Relaxed structures: MnCo2Si

In MnCo2Si, one Co atom in 16 was replaced by Ti or Cr. All runs used one cell of 32 atoms, in which the atoms and the lattice relaxed.

Ti substituting for Co in MnCo2Si (Fm-3m), 1 in 16, spin-polarized, relaxed in r2SCAN:
{"group": "F-43m", "cell": {"a": 11.261}, "sites": [["Co", "4b", 0, 0, 0.5], ["Co", "4c", 0.25, 0.25, 0.25], ["Co", "4d", 0.25, 0.25, 0.75], ["Co", "24f", 0, 0, 0.2464], ["Co", "24g", 0.0008, 0.25, 0.25], ["Mn", "16e", 0.1239, 0.1239, 0.6239], ["Mn", "16e", 0.1286, 0.1286, 0.1286], ["Si", "16e", 0.1242, 0.1242, 0.3758], ["Si", "16e", 0.1313, 0.1313, 0.8687], ["Ti", "4a", 0, 0, 0]]}

Ti substituting for Co in MnCo2Si (Fm-3m), 1 in 16, spin-polarized, relaxed in PBEsol (doubtful):
{"group": "F-43m", "cell": {"a": 11.164}, "sites": [["Co", "4b", 0, 0, 0.5], ["Co", "4c", 0.25, 0.25, 0.25], ["Co", "4d", 0.25, 0.25, 0.75], ["Co", "24f", 0, 0, 0.252], ["Co", "24g", 0.0004, 0.25, 0.25], ["Mn", "16e", 0.1243, 0.1243, 0.6243], ["Mn", "16e", 0.1252, 0.1252, 0.1252], ["Si", "16e", 0.1253, 0.1253, 0.3747], ["Si", "16e", 0.1296, 0.1296, 0.8704], ["Ti", "4a", 0, 0, 0]]}

Cr substituting for Co in MnCo2Si (Fm-3m), 1 in 16, spin-polarized, relaxed in r2SCAN (doubtful):
{"group": "F-43m", "cell": {"a": 11.209}, "sites": [["Co", "4b", 0, 0, 0.5], ["Co", "4c", 0.25, 0.25, 0.25], ["Co", "4d", 0.25, 0.25, 0.75], ["Co", "24f", 0, 0, 0.2492], ["Co", "24g", 0.0007, 0.25, 0.25], ["Cr", "4a", 0, 0, 0], ["Mn", "16e", 0.1244, 0.1244, 0.6244], ["Mn", "16e", 0.1257, 0.1257, 0.1257], ["Si", "16e", 0.125, 0.125, 0.375], ["Si", "16e", 0.1292, 0.1292, 0.8708]]}

Cr substituting for Co in MnCo2Si (Fm-3m), 1 in 16, spin-polarized, relaxed in PBEsol (doubtful):
{"group": "F-43m", "cell": {"a": 11.131}, "sites": [["Co", "4b", 0, 0, 0.5], ["Co", "4c", 0.25, 0.25, 0.25], ["Co", "4d", 0.25, 0.25, 0.75], ["Co", "24f", 0, 0, 0.25], ["Co", "24g", 0.0013, 0.25, 0.25], ["Cr", "4a", 0, 0, 0], ["Mn", "16e", 0.124, 0.124, 0.124], ["Mn", "16e", 0.1246, 0.1246, 0.6246], ["Si", "16e", 0.1252, 0.1252, 0.3748], ["Si", "16e", 0.1276, 0.1276, 0.8724]]}
